Orthorhombic Mg5CdS3Se3 from first principles

Mg5CdS3Se3 was modelled from Pb5CdS3Se3 (Pmm2; itself made from PbS by substitution) by replacing Pb by Mg.

Structure relaxed by PBEsol in our DFT code. Also run on that structure: the hybrid HSE06 (VASP). Relaxed separately: the machine-learned potential PET-OMat-S and r2SCAN (our DFT code).

Computing times, on virtual CPUs of a shared AMD EPYC server
Method | k-points | One run
PBEsol (our DFT code) | 9×6×3 | 87 s on 1 CPU
r2SCAN (our DFT code) | 9×6×3 | 72 s on 1 CPU
TASK (VASP) | 9×6×3 | not given
HSEsol (VASP) | 5×3×2 | not given
HSE06 (VASP) | 5×3×2 | not given
PET-OMat-S | n/a | under 1 s on 1 CPU
One run is the wall time to compute the 12-atom cell from scratch, at fixed geometry with those k-points, plus any analysis of its bands, orbitals and charges, which differs between methods.

The formation energy's elemental references include the S8 molecule.

Band gap (eV): PBEsol gives 1.06, HSE06 gives 2.04, r2SCAN gives 1.66
Formation energy (eV/atom): PBEsol gives −1.218, PET-OMat-S gives −1.173, r2SCAN gives −1.411
Volume per atom (Å³): PBEsol gives 19.26, PET-OMat-S gives 19.94, r2SCAN gives 19.56
Bulk modulus (GPa): PET-OMat-S gives 65, r2SCAN gives 73
Harmonic-mean electron mass (m_e): r2SCAN gives 0.314
Shear modulus (GPa): PET-OMat-S gives 42, r2SCAN gives 47

In PBEsol the gap is indirect; the valence edge is mainly Se p; the conduction edge is mainly Cd s and Mg s.

At 0 K, PBEsol finds no imaginary vibration at the zone centre.

The crystal is orthorhombic (Pmm2). Its primitive cell in extended XYZ format, in Å:
12
Lattice="3.7848 0 0 0 5.3567 0 0 0 11.3968" pbc="T T T"
S 1.892 0 9.482
S 0 2.678 11.269
S 1.892 0 5.757
Se 0 2.678 3.858
Se 0 2.678 7.627
Se 1.892 0 1.882
Cd 1.892 2.678 1.793
Mg 0 0 11.271
Mg 0 0 3.944
Mg 1.892 2.678 5.735
Mg 0 0 7.611
Mg 1.892 2.678 9.549

Cd has 2 S at 2.70 and 4 Se at 2.68 to 2.80 Å.